Monoclinic Sb4As2PNF2 from first principles

This crystal was derived from Sb2AsPF (C2/m; itself made from Sb2AsS2 by substitution) by replacing 50% of the P by N in an ordered pattern.

PBE: plane-wave DFT (VASP), gave the structure
PET-MAD-S 1.6: machine-learned potential, relaxed for itself
r2SCAN: meta-GGA DFT (VASP), at the PBE geometry

Computing times, on virtual CPUs of a shared server
Method | k-points | One run
PBE (VASP) | 8×8×3 | 4.9 min on 2 CPUs
r2SCAN (VASP) | 8×8×3 | 5.4 min on 6 CPUs
PET-MAD-S 1.6 | n/a | under 1 s on 1 CPU
One run is the wall time to compute the 10-atom cell from scratch, at fixed geometry with those k-points, plus any analysis of its bands, orbitals and charges, which differs between methods.

The formation energy's elemental references include orthorhombic P.

data_Sb4As2PNF2
_symmetry_space_group_name_H-M 'Cm'
_symmetry_Int_Tables_number 8
_cell_length_a 11.328
_cell_length_b 3.835
_cell_length_c 11.967
_cell_angle_alpha 90
_cell_angle_beta 114.43
_cell_angle_gamma 90
loop_
_atom_site_label
_atom_site_fract_x
_atom_site_fract_y
_atom_site_fract_z
F1 0.428 0 0.2695
F2 0.5871 0 0.737
N1 0.2974 0 0.9418
P1 0.6827 0 0.0892
As1 0.893 0 0.4969
As2 0.1158 0 0.5043
Sb1 0.7295 0 0.674
Sb2 0.2819 0 0.3248
Sb3 0.1065 0 0.9294
Sb4 0.8782 0 0.033

Method | Band gap (eV) | Formation energy (eV/atom) | Volume per atom (Å³) | Bulk modulus (GPa)
PBE | 0.15 | −0.364 | 23.67 | n/a
PET-MAD-S 1.6 | n/a | −0.405 | 22.97 | 18
r2SCAN | 0.28 | n/a | n/a | n/a

Local-orbital revPBE+D3(BJ) in the program CP2K disagrees on the volume per atom, giving 20.10 Å³.

At 0 K, PET-MAD-S 1.6 finds no imaginary vibration in a supercell of 40 atoms.